Relaxed structures: Au3Ag4

A uniaxial stress strained Au3Ag4 along [100]. Positive strain is tensile. Indices refer to the conventional cell of the ordered crystal (Immm). On the cubic axes of the simpler crystal in which Ag and Au aren't told apart, [100] is of the type <110>. The atoms and the rest of the lattice relaxed, so that the only stress is the imposed one.

Au3Ag4 (Immm), relaxed in PBEsol (VASP):
{"group": "Immm", "cell": {"a": 2.86, "b": 4.082, "c": 20.075}, "sites": [["Ag", "4i", 0, 0, 0.2855], ["Ag", "4i", 0, 0, 0.4285], ["Au", "2a", 0, 0, 0], ["Au", "4i", 0, 0, 0.1432]]}

Au3Ag4 (Immm), +0.75% uniaxial strain along [100], relaxed in r2SCAN (VASP):
{"group": "Immm", "cell": {"a": 2.926, "b": 4.104, "c": 20.315}, "sites": [["Ag", "4i", 0, 0, 0.2856], ["Ag", "4i", 0, 0, 0.4285], ["Au", "2a", 0, 0, 0], ["Au", "4i", 0, 0, 0.1433]]}

Au3Ag4 (Immm), +0.75% uniaxial strain along [100], relaxed in PBEsol (VASP):
{"group": "Immm", "cell": {"a": 2.881, "b": 4.059, "c": 20.066}, "sites": [["Ag", "4i", 0, 0, 0.2855], ["Ag", "4i", 0, 0, 0.4285], ["Au", "2a", 0, 0, 0], ["Au", "4i", 0, 0, 0.1432]]}

Au3Ag4 (Immm), +1.5% uniaxial strain along [100], relaxed in r2SCAN (VASP):
{"group": "Immm", "cell": {"a": 2.947, "b": 4.083, "c": 20.303}, "sites": [["Ag", "4i", 0, 0, 0.2856], ["Ag", "4i", 0, 0, 0.4285], ["Au", "2a", 0, 0, 0], ["Au", "4i", 0, 0, 0.1433]]}

Au3Ag4 (Immm), +1.5% uniaxial strain along [100], relaxed in PBEsol (VASP):
{"group": "Immm", "cell": {"a": 2.903, "b": 4.038, "c": 20.057}, "sites": [["Ag", "4i", 0, 0, 0.2855], ["Ag", "4i", 0, 0, 0.4285], ["Au", "2a", 0, 0, 0], ["Au", "4i", 0, 0, 0.1432]]}

Au3Ag4 (Immm), +2.25% uniaxial strain along [100], relaxed in r2SCAN (VASP):
{"group": "Immm", "cell": {"a": 2.969, "b": 4.062, "c": 20.295}, "sites": [["Ag", "4i", 0, 0, 0.2856], ["Ag", "4i", 0, 0, 0.4285], ["Au", "2a", 0, 0, 0], ["Au", "4i", 0, 0, 0.1433]]}

Au3Ag4 (Immm), +2.25% uniaxial strain along [100], relaxed in PBEsol (VASP):
{"group": "Immm", "cell": {"a": 2.924, "b": 4.017, "c": 20.051}, "sites": [["Ag", "4i", 0, 0, 0.2856], ["Ag", "4i", 0, 0, 0.4285], ["Au", "2a", 0, 0, 0], ["Au", "4i", 0, 0, 0.1432]]}

Au3Ag4 (Immm), +2.25% uniaxial strain along [100], other dimensions held, relaxed in r2SCAN (VASP):
{"group": "Immm", "cell": {"a": 2.969, "b": 4.125, "c": 20.33}, "sites": [["Ag", "4i", 0, 0, 0.2856], ["Ag", "4i", 0, 0, 0.4286], ["Au", "2a", 0, 0, 0], ["Au", "4i", 0, 0, 0.1432]]}

Au3Ag4 (Immm), +2.25% uniaxial strain along [100], other dimensions held, relaxed in PBEsol (VASP):
{"group": "Immm", "cell": {"a": 2.924, "b": 4.082, "c": 20.075}, "sites": [["Ag", "4i", 0, 0, 0.2856], ["Ag", "4i", 0, 0, 0.4285], ["Au", "2a", 0, 0, 0], ["Au", "4i", 0, 0, 0.1431]]}
